Relaxed structures: CaScSn6

In CaScSn6, one Sc atom in 4 was replaced by Nb, Hf or Ta. All runs used one cell of 32 atoms, in which the atoms and the lattice relaxed.

CaScSn6 (P4/mmm), relaxed in PBEsol:
{"group": "P4/mmm", "cell": {"a": 4.633, "c": 9.18}, "sites": [["Ca", "1a", 0, 0, 0], ["Sc", "1b", 0, 0, 0.5], ["Sn", "1c", 0.5, 0.5, 0], ["Sn", "1d", 0.5, 0.5, 0.5], ["Sn", "4i", 0, 0.5, 0.258]]}

CaScSn6 (P4/mmm), relaxed in HSE06:
{"group": "P4/mmm", "cell": {"a": 4.674, "c": 9.28}, "sites": [["Ca", "1a", 0, 0, 0], ["Sc", "1b", 0, 0, 0.5], ["Sn", "1c", 0.5, 0.5, 0], ["Sn", "1d", 0.5, 0.5, 0.5], ["Sn", "4i", 0, 0.5, 0.2588]]}

CaScSn6 (P4/mmm), relaxed in HISS:
{"group": "P4/mmm", "cell": {"a": 4.661, "c": 9.26}, "sites": [["Ca", "1a", 0, 0, 0], ["Sc", "1b", 0, 0, 0.5], ["Sn", "1c", 0.5, 0.5, 0], ["Sn", "1d", 0.5, 0.5, 0.5], ["Sn", "4i", 0, 0.5, 0.259]]}

Nb substituting for Sc in CaScSn6 (P4/mmm), 1 in 4, relaxed in PBEsol:
{"group": "I4/mmm", "cell": {"a": 9.268, "c": 18.232}, "sites": [["Ca", "4d", 0, 0.5, 0.25], ["Ca", "4e", 0, 0, 0.2522], ["Nb", "2a", 0, 0, 0], ["Sc", "2b", 0, 0, 0.5], ["Sc", "4c", 0, 0.5, 0], ["Sn", "8f", 0.25, 0.25, 0.25], ["Sn", "8h", 0.2456, 0.2456, 0], ["Sn", "16n", 0, 0.245, 0.1197], ["Sn", "16n", 0, 0.2515, 0.3799]]}

Nb substituting for Sc in CaScSn6 (P4/mmm), 1 in 4, relaxed in r2SCAN:
{"group": "I4/mmm", "cell": {"a": 9.378, "c": 18.335}, "sites": [["Ca", "4d", 0, 0.5, 0.25], ["Ca", "4e", 0, 0, 0.2521], ["Nb", "2a", 0, 0, 0], ["Sc", "2b", 0, 0, 0.5], ["Sc", "4c", 0, 0.5, 0], ["Sn", "8f", 0.25, 0.25, 0.25], ["Sn", "8h", 0.2455, 0.2455, 0], ["Sn", "16n", 0, 0.2445, 0.1191], ["Sn", "16n", 0, 0.2515, 0.3802]]}

Nb substituting for Sc in CaScSn6 (P4/mmm), 1 in 4, relaxed in HSE06:
{"group": "I4/mmm", "cell": {"a": 9.374, "c": 18.32}, "sites": [["Ca", "4d", 0, 0.5, 0.25], ["Ca", "4e", 0, 0, 0.2524], ["Nb", "2a", 0, 0, 0], ["Sc", "2b", 0, 0, 0.5], ["Sc", "4c", 0, 0.5, 0], ["Sn", "8f", 0.25, 0.25, 0.25], ["Sn", "8h", 0.2447, 0.2447, 0], ["Sn", "16n", 0, 0.2441, 0.119], ["Sn", "16n", 0, 0.2518, 0.3804]]}

Nb substituting for Sc in CaScSn6 (P4/mmm), 1 in 4, relaxed in HISS:
{"group": "I4/mmm", "cell": {"a": 9.374, "c": 18.188}, "sites": [["Ca", "4d", 0, 0.5, 0.25], ["Ca", "4e", 0, 0, 0.2522], ["Nb", "2a", 0, 0, 0], ["Sc", "2b", 0, 0, 0.5], ["Sc", "4c", 0, 0.5, 0], ["Sn", "8f", 0.25, 0.25, 0.25], ["Sn", "8h", 0.2452, 0.2452, 0], ["Sn", "16n", 0, 0.2435, 0.1184], ["Sn", "16n", 0, 0.2518, 0.3804]]}

Hf substituting for Sc in CaScSn6 (P4/mmm), 1 in 4, relaxed in PBEsol:
{"group": "I4/mmm", "cell": {"a": 9.294, "c": 18.221}, "sites": [["Ca", "4d", 0, 0.5, 0.25], ["Ca", "4e", 0, 0, 0.2509], ["Hf", "2a", 0, 0, 0], ["Sc", "2b", 0, 0, 0.5], ["Sc", "4c", 0, 0.5, 0], ["Sn", "8f", 0.25, 0.25, 0.25], ["Sn", "8h", 0.2489, 0.2489, 0], ["Sn", "16n", 0, 0.2486, 0.1204], ["Sn", "16n", 0, 0.2505, 0.3796]]}

Hf substituting for Sc in CaScSn6 (P4/mmm), 1 in 4, relaxed in r2SCAN:
{"group": "I4/mmm", "cell": {"a": 9.388, "c": 18.387}, "sites": [["Ca", "4d", 0, 0.5, 0.25], ["Ca", "4e", 0, 0, 0.251], ["Hf", "2a", 0, 0, 0], ["Sc", "2b", 0, 0, 0.5], ["Sc", "4c", 0, 0.5, 0], ["Sn", "8f", 0.25, 0.25, 0.25], ["Sn", "8h", 0.2485, 0.2485, 0], ["Sn", "16n", 0, 0.2483, 0.1199], ["Sn", "16n", 0, 0.2505, 0.3801]]}

Hf substituting for Sc in CaScSn6 (P4/mmm), 1 in 4, relaxed in HSE06:
{"group": "I4/mmm", "cell": {"a": 9.386, "c": 18.389}, "sites": [["Ca", "4d", 0, 0.5, 0.25], ["Ca", "4e", 0, 0, 0.251], ["Hf", "2a", 0, 0, 0], ["Sc", "2b", 0, 0, 0.5], ["Sc", "4c", 0, 0.5, 0], ["Sn", "8f", 0.25, 0.25, 0.25], ["Sn", "8h", 0.2485, 0.2485, 0], ["Sn", "16n", 0, 0.2486, 0.12], ["Sn", "16n", 0, 0.2505, 0.3802]]}

Hf substituting for Sc in CaScSn6 (P4/mmm), 1 in 4, relaxed in HISS:
{"group": "I4/mmm", "cell": {"a": 9.361, "c": 18.343}, "sites": [["Ca", "4d", 0, 0.5, 0.25], ["Ca", "4e", 0, 0, 0.2511], ["Hf", "2a", 0, 0, 0], ["Sc", "2b", 0, 0, 0.5], ["Sc", "4c", 0, 0.5, 0], ["Sn", "8f", 0.25, 0.25, 0.25], ["Sn", "8h", 0.2484, 0.2484, 0], ["Sn", "16n", 0, 0.2485, 0.1198], ["Sn", "16n", 0, 0.2507, 0.3804]]}

Ta substituting for Sc in CaScSn6 (P4/mmm), 1 in 4, relaxed in PBEsol:
{"group": "Imm2", "cell": {"a": 9.175, "b": 18.277, "c": 9.416}, "sites": [["Ca", "4d", 0, 0.2496, 0.0045], ["Ca", "4d", 0, 0.2574, 0.5054], ["Sc", "2a", 0, 0, 0.5013], ["Sc", "2b", 0, 0.5, 0.0118], ["Sc", "2b", 0, 0.5, 0.5237], ["Sn", "4c", 0.2409, 0.5, 0.2419], ["Sn", "4c", 0.2449, 0, 0.2547], ["Sn", "4d", 0, 0.1183, 0.2482], ["Sn", "4d", 0, 0.1275, 0.7395], ["Sn", "4d", 0, 0.3787, 0.2556], ["Sn", "4d", 0, 0.3798, 0.7577], ["Sn", "8e", 0.2363, 0.1126, 0.9993], ["Sn", "8e", 0.2483, 0.2502, 0.2534], ["Sn", "8e", 0.2497, 0.3771, 0.0004], ["Ta", "2a", 0, 0, 0.9089]]}
